Relaxed structures: Cu3Sn

In Cu3Sn, one Cu atom in 24 (site 2 of 2) was replaced by Li, Ni or Au. All runs used one cell of 32 atoms, in which the atoms and the lattice relaxed.

Cu3Sn (I4/mmm), relaxed in r2SCAN:
{"group": "I4/mmm", "cell": {"a": 3.892, "c": 7.407}, "sites": [["Cu", "2a", 0, 0, 0], ["Cu", "4d", 0, 0.5, 0.25], ["Sn", "2b", 0, 0, 0.5]]}

Cu3Sn (I4/mmm), relaxed in PBEsol:
{"group": "I4/mmm", "cell": {"a": 3.866, "c": 7.394}, "sites": [["Cu", "2a", 0, 0, 0], ["Cu", "4d", 0, 0.5, 0.25], ["Sn", "2b", 0, 0, 0.5]]}

Cu3Sn (I4/mmm), relaxed in r2SCAN+rVV10:
{"group": "I4/mmm", "cell": {"a": 3.873, "c": 7.375}, "sites": [["Cu", "2a", 0, 0, 0], ["Cu", "4d", 0, 0.5, 0.25], ["Sn", "2b", 0, 0, 0.5]]}

Cu3Sn (I4/mmm), relaxed in HSE03:
{"group": "I4/mmm", "cell": {"a": 3.96, "c": 7.405}, "sites": [["Cu", "2a", 0, 0, 0], ["Cu", "4d", 0, 0.5, 0.25], ["Sn", "2b", 0, 0, 0.5]]}

Li substituting for Cu (site 2 of 2) in Cu3Sn (I4/mmm), 1 in 24, relaxed in r2SCAN:
{"group": "I-4m2", "cell": {"a": 7.789, "c": 14.847}, "sites": [["Cu", "2a", 0, 0, 0], ["Cu", "2b", 0, 0, 0.5], ["Cu", "2c", 0, 0.5, 0.25], ["Cu", "4e", 0, 0, 0.2475], ["Cu", "4f", 0, 0.5, 0.5035], ["Cu", "8g", 0.2486, 0.2486, 0.5], ["Cu", "8h", 0.2472, 0.2528, 0.25], ["Cu", "8i", 0, 0.2478, 0.8766], ["Cu", "8i", 0, 0.2506, 0.3766], ["Li", "2d", 0, 0.5, 0.75], ["Sn", "8i", 0, 0.2472, 0.6261], ["Sn", "8i", 0, 0.2524, 0.1234]]}

Li substituting for Cu (site 2 of 2) in Cu3Sn (I4/mmm), 1 in 24, relaxed in PBEsol:
{"group": "I-4m2", "cell": {"a": 7.735, "c": 14.816}, "sites": [["Cu", "2a", 0, 0, 0], ["Cu", "2b", 0, 0, 0.5], ["Cu", "2c", 0, 0.5, 0.25], ["Cu", "4e", 0, 0, 0.2479], ["Cu", "4f", 0, 0.5, 0.5032], ["Cu", "8g", 0.2487, 0.2487, 0.5], ["Cu", "8h", 0.2473, 0.2527, 0.25], ["Cu", "8i", 0, 0.248, 0.8762], ["Cu", "8i", 0, 0.2505, 0.3766], ["Li", "2d", 0, 0.5, 0.75], ["Sn", "8i", 0, 0.2477, 0.6261], ["Sn", "8i", 0, 0.2521, 0.1235]]}

Li substituting for Cu (site 2 of 2) in Cu3Sn (I4/mmm), 1 in 24, relaxed in r2SCAN+rVV10:
{"group": "I-4m2", "cell": {"a": 7.751, "c": 14.78}, "sites": [["Cu", "2a", 0, 0, 0], ["Cu", "2b", 0, 0, 0.5], ["Cu", "2c", 0, 0.5, 0.25], ["Cu", "4e", 0, 0, 0.2478], ["Cu", "4f", 0, 0.5, 0.5032], ["Cu", "8g", 0.2486, 0.2486, 0.5], ["Cu", "8h", 0.2473, 0.2527, 0.25], ["Cu", "8i", 0, 0.2479, 0.8764], ["Cu", "8i", 0, 0.2505, 0.3766], ["Li", "2d", 0, 0.5, 0.75], ["Sn", "8i", 0, 0.2476, 0.6262], ["Sn", "8i", 0, 0.2522, 0.1235]]}

Li substituting for Cu (site 2 of 2) in Cu3Sn (I4/mmm), 1 in 24, relaxed in HSE06:
{"group": "I-4m2", "cell": {"a": 7.93, "c": 14.773}, "sites": [["Cu", "2a", 0, 0, 0], ["Cu", "2b", 0, 0, 0.5], ["Cu", "2c", 0, 0.5, 0.25], ["Cu", "4e", 0, 0, 0.2473], ["Cu", "4f", 0, 0.5, 0.5037], ["Cu", "8g", 0.2487, 0.2487, 0.5], ["Cu", "8h", 0.248, 0.252, 0.25], ["Cu", "8i", 0, 0.2483, 0.8763], ["Cu", "8i", 0, 0.2507, 0.3767], ["Li", "2d", 0, 0.5, 0.75], ["Sn", "8i", 0, 0.2463, 0.6258], ["Sn", "8i", 0, 0.2525, 0.1235]]}

Ni substituting for Cu (site 2 of 2) in Cu3Sn (I4/mmm), 1 in 24, relaxed in r2SCAN:
{"group": "I-4m2", "cell": {"a": 7.73, "c": 14.909}, "sites": [["Cu", "2a", 0, 0, 0], ["Cu", "2b", 0, 0, 0.5], ["Cu", "2c", 0, 0.5, 0.25], ["Cu", "4e", 0, 0, 0.2504], ["Cu", "4f", 0, 0.5, 0.501], ["Cu", "8g", 0.2483, 0.2483, 0.5], ["Cu", "8h", 0.2485, 0.2515, 0.25], ["Cu", "8i", 0, 0.2483, 0.8738], ["Cu", "8i", 0, 0.2492, 0.3754], ["Ni", "2d", 0, 0.5, 0.75], ["Sn", "8i", 0, 0.2508, 0.1243], ["Sn", "8i", 0, 0.2539, 0.6275]]}

Ni substituting for Cu (site 2 of 2) in Cu3Sn (I4/mmm), 1 in 24, relaxed in PBEsol:
{"group": "I-4m2", "cell": {"a": 7.69, "c": 14.849}, "sites": [["Cu", "2a", 0, 0, 0], ["Cu", "2b", 0, 0, 0.5], ["Cu", "2c", 0, 0.5, 0.25], ["Cu", "4e", 0, 0, 0.2503], ["Cu", "4f", 0, 0.5, 0.501], ["Cu", "8g", 0.2482, 0.2482, 0.5], ["Cu", "8h", 0.2486, 0.2514, 0.25], ["Cu", "8i", 0, 0.2483, 0.874], ["Cu", "8i", 0, 0.2492, 0.3753], ["Ni", "2d", 0, 0.5, 0.75], ["Sn", "8i", 0, 0.2508, 0.1243], ["Sn", "8i", 0, 0.2538, 0.6274]]}

Ni substituting for Cu (site 2 of 2) in Cu3Sn (I4/mmm), 1 in 24, relaxed in r2SCAN+rVV10:
{"group": "I-4m2", "cell": {"a": 7.691, "c": 14.852}, "sites": [["Cu", "2a", 0, 0, 0], ["Cu", "2b", 0, 0, 0.5], ["Cu", "2c", 0, 0.5, 0.25], ["Cu", "4e", 0, 0, 0.2503], ["Cu", "4f", 0, 0.5, 0.501], ["Cu", "8g", 0.2483, 0.2483, 0.5], ["Cu", "8h", 0.2486, 0.2514, 0.25], ["Cu", "8i", 0, 0.2483, 0.874], ["Cu", "8i", 0, 0.2492, 0.3754], ["Ni", "2d", 0, 0.5, 0.75], ["Sn", "8i", 0, 0.2508, 0.1243], ["Sn", "8i", 0, 0.2538, 0.6274]]}

Ni substituting for Cu (site 2 of 2) in Cu3Sn (I4/mmm), 1 in 24, relaxed in HSE06:
{"group": "I-4m2", "cell": {"a": 7.833, "c": 14.956}, "sites": [["Cu", "2a", 0, 0, 0], ["Cu", "2b", 0, 0, 0.5], ["Cu", "2c", 0, 0.5, 0.25], ["Cu", "4e", 0, 0, 0.2507], ["Cu", "4f", 0, 0.5, 0.5014], ["Cu", "8g", 0.2481, 0.2481, 0.5], ["Cu", "8h", 0.2478, 0.2522, 0.25], ["Cu", "8i", 0, 0.2485, 0.8729], ["Cu", "8i", 0, 0.2494, 0.3754], ["Ni", "2d", 0, 0.5, 0.75], ["Sn", "8i", 0, 0.2508, 0.1241], ["Sn", "8i", 0, 0.255, 0.6282]]}

Au substituting for Cu (site 2 of 2) in Cu3Sn (I4/mmm), 1 in 24, relaxed in r2SCAN:
{"group": "I-4m2", "cell": {"a": 7.807, "c": 14.964}, "sites": [["Au", "2d", 0, 0.5, 0.75], ["Cu", "2a", 0, 0, 0], ["Cu", "2b", 0, 0, 0.5], ["Cu", "2c", 0, 0.5, 0.25], ["Cu", "4e", 0, 0, 0.2496], ["Cu", "4f", 0, 0.5, 0.5004], ["Cu", "8g", 0.2492, 0.2492, 0], ["Cu", "8h", 0.2456, 0.2544, 0.25], ["Cu", "8i", 0, 0.2462, 0.8792], ["Cu", "8i", 0, 0.2521, 0.3747], ["Sn", "8i", 0, 0.2438, 0.622], ["Sn", "8i", 0, 0.2503, 0.1246]]}

Au substituting for Cu (site 2 of 2) in Cu3Sn (I4/mmm), 1 in 24, relaxed in PBEsol:
{"group": "I-4m2", "cell": {"a": 7.752, "c": 14.938}, "sites": [["Au", "2d", 0, 0.5, 0.75], ["Cu", "2a", 0, 0, 0], ["Cu", "2b", 0, 0, 0.5], ["Cu", "2c", 0, 0.5, 0.25], ["Cu", "4e", 0, 0, 0.2496], ["Cu", "4f", 0, 0.5, 0.5005], ["Cu", "8g", 0.2491, 0.2491, 0], ["Cu", "8h", 0.246, 0.254, 0.25], ["Cu", "8i", 0, 0.2464, 0.8789], ["Cu", "8i", 0, 0.2521, 0.3748], ["Sn", "8i", 0, 0.2438, 0.6219], ["Sn", "8i", 0, 0.2502, 0.1246]]}

Au substituting for Cu (site 2 of 2) in Cu3Sn (I4/mmm), 1 in 24, relaxed in r2SCAN+rVV10:
{"group": "I-4m2", "cell": {"a": 7.769, "c": 14.896}, "sites": [["Au", "2d", 0, 0.5, 0.75], ["Cu", "2a", 0, 0, 0], ["Cu", "2b", 0, 0, 0.5], ["Cu", "2c", 0, 0.5, 0.25], ["Cu", "4e", 0, 0, 0.2496], ["Cu", "4f", 0, 0.5, 0.5005], ["Cu", "8g", 0.2493, 0.2493, 0], ["Cu", "8h", 0.2457, 0.2543, 0.25], ["Cu", "8i", 0, 0.2462, 0.879], ["Cu", "8i", 0, 0.2521, 0.3748], ["Sn", "8i", 0, 0.2437, 0.622], ["Sn", "8i", 0, 0.2503, 0.1245]]}

Au substituting for Cu (site 2 of 2) in Cu3Sn (I4/mmm), 1 in 24, relaxed in HSE06:
{"group": "I-4m2", "cell": {"a": 7.924, "c": 14.958}, "sites": [["Au", "2d", 0, 0.5, 0.75], ["Cu", "2a", 0, 0, 0], ["Cu", "2b", 0, 0, 0.5], ["Cu", "2c", 0, 0.5, 0.25], ["Cu", "4e", 0, 0, 0.2501], ["Cu", "4f", 0, 0.5, 0.5], ["Cu", "8g", 0.2492, 0.2492, 0], ["Cu", "8h", 0.2468, 0.2532, 0.25], ["Cu", "8i", 0, 0.2464, 0.8785], ["Cu", "8i", 0, 0.2517, 0.3747], ["Sn", "8i", 0, 0.2448, 0.6221], ["Sn", "8i", 0, 0.2502, 0.1247]]}

Au substituting for Cu (site 2 of 2) in Cu3Sn (I4/mmm), 1 in 24, relaxed in HSE03:
{"group": "I-4m2", "cell": {"a": 7.928, "c": 14.991}, "sites": [["Au", "2d", 0, 0.5, 0.75], ["Cu", "2a", 0, 0, 0], ["Cu", "2b", 0, 0, 0.5], ["Cu", "2c", 0, 0.5, 0.25], ["Cu", "4e", 0, 0, 0.2501], ["Cu", "4f", 0, 0.5, 0.5], ["Cu", "8g", 0.2491, 0.2491, 0], ["Cu", "8h", 0.2467, 0.2533, 0.25], ["Cu", "8i", 0, 0.2465, 0.8785], ["Cu", "8i", 0, 0.2517, 0.3747], ["Sn", "8i", 0, 0.2448, 0.6221], ["Sn", "8i", 0, 0.2502, 0.1247]]}
